Crystal record: Ag2CuGeSe2Te2 (P1)

Ag2CuGeSe2Te2 was built from Ag2HgGeSe2Te2 (C2) by rearranging the Ge and Ag atoms into a pattern of space group P1, then replacing Hg by Cu.

Structure relaxed by PBEsol in the program VASP. Relaxed separately: the machine-learned potential PET-MAD-S 1.6.

Computing times, on virtual CPUs of a shared Intel Xeon server
Method | k-points | One run
PBEsol (VASP) | 5×5×4 | 5.2 min on 12 CPUs
r2SCAN (VASP) | 5×5×4 | 10 min on 16 CPUs
HSE06 (VASP) | 3×3×2 | 22 min on 16 CPUs
PET-MAD-S 1.6 | n/a | under 1 s on 1 CPU
One run is the wall time to compute the 16-atom cell from scratch, at fixed geometry with those k-points, plus any analysis of its bands, orbitals and charges, which differs between methods.

The density of states is a broadened average over interpolated bands, and can be 20% or more from the value at the Fermi level itself.

Triclinic, P1 (No. 1), with a = 7.267 Å, b = 7.271 Å, c = 8.562 Å, α = 86.1°, β = 89.6°, γ = 69.4°
Ge (0.268, 0.711, 0.756), (0.264, 0.224, 0.004)
Ag (0.740, 0.244, 0.259), (0.712, 0.777, 0.499), (0.768, 0.712, 0.972), (0.276, 0.237, 0.497)
Se (0.621, 0.599, 0.744), (0.123, 0.150, 0.246), (0.149, 0.586, 0.995), (0.647, 0.138, 0.523)
Te (0.615, 0.635, 0.246), (0.109, 0.112, 0.757), (0.646, 0.104, 0.001), (0.117, 0.642, 0.499)
Cu (0.728, 0.253, 0.749), (0.274, 0.819, 0.314)

At 0 K, PET-MAD-S 1.6 finds no imaginary vibration at the zone centre.

Property | Method and value
Formation energy (eV/atom) | PBEsol gives −0.039, PET-MAD-S 1.6 gives −0.106
Volume per atom (Å³) | PBEsol gives 26.39, PET-MAD-S 1.6 gives 27.18
Bulk modulus (GPa) | PET-MAD-S 1.6 gives 26
Density of states within 0.4 eV of E_F (states/eV per atom) | PBEsol gives 0.35

It has no band gap in PBEsol.